Relaxed structures: BaTaNO2

In BaTaNO2, every N atom was replaced by P or As. Each began in the structure of BaTaNO2, and the atoms and the lattice relaxed within its symmetry.

BaTaNO2 (P4/mmm), unstable to distortion according to a learned potential, relaxed in r2SCAN (VASP):
{"group": "P4/mmm", "cell": {"a": 4.104, "c": 4.107}, "sites": [["Ba", "1a", 0, 0, 0], ["N", "1c", 0.5, 0.5, 0], ["O", "2e", 0, 0.5, 0.5], ["Ta", "1d", 0.5, 0.5, 0.5]]}

BaTaNO2 (P4/mmm), unstable to distortion according to a learned potential, relaxed in PBEsol (VASP):
{"group": "P4/mmm", "cell": {"a": 4.078, "c": 4.1}, "sites": [["Ba", "1a", 0, 0, 0], ["N", "1c", 0.5, 0.5, 0], ["O", "2e", 0, 0.5, 0.5], ["Ta", "1d", 0.5, 0.5, 0.5]]}

BaTaNO2 (P4/mmm), unstable to distortion according to a learned potential, relaxed in TPSS (VASP):
{"group": "P4/mmm", "cell": {"a": 4.114, "c": 4.121}, "sites": [["Ba", "1a", 0, 0, 0], ["N", "1c", 0.5, 0.5, 0], ["O", "2e", 0, 0.5, 0.5], ["Ta", "1d", 0.5, 0.5, 0.5]]}

BaTaPO2 (P4/mmm), unstable to distortion according to a learned potential, relaxed in PBEsol (VASP):
{"group": "P4/mmm", "cell": {"a": 4.145, "c": 4.915}, "sites": [["Ba", "1a", 0, 0, 0], ["O", "2e", 0, 0.5, 0.5], ["P", "1c", 0.5, 0.5, 0], ["Ta", "1d", 0.5, 0.5, 0.5]]}

BaTaPO2 (P4/mmm), unstable to distortion according to a learned potential, relaxed in TPSS (VASP):
{"group": "P4/mmm", "cell": {"a": 4.188, "c": 4.943}, "sites": [["Ba", "1a", 0, 0, 0], ["O", "2e", 0, 0.5, 0.5], ["P", "1c", 0.5, 0.5, 0], ["Ta", "1d", 0.5, 0.5, 0.5]]}

BaTaAsO2 (P4/mmm), unstable to distortion according to a learned potential, relaxed in PBEsol (VASP):
{"group": "P4/mmm", "cell": {"a": 4.174, "c": 5.072}, "sites": [["As", "1c", 0.5, 0.5, 0], ["Ba", "1a", 0, 0, 0], ["O", "2e", 0, 0.5, 0.5], ["Ta", "1d", 0.5, 0.5, 0.5]]}

BaTaAsO2 (P4/mmm), unstable to distortion according to a learned potential, relaxed in TPSS (VASP):
{"group": "P4/mmm", "cell": {"a": 4.216, "c": 5.101}, "sites": [["As", "1c", 0.5, 0.5, 0], ["Ba", "1a", 0, 0, 0], ["O", "2e", 0, 0.5, 0.5], ["Ta", "1d", 0.5, 0.5, 0.5]]}
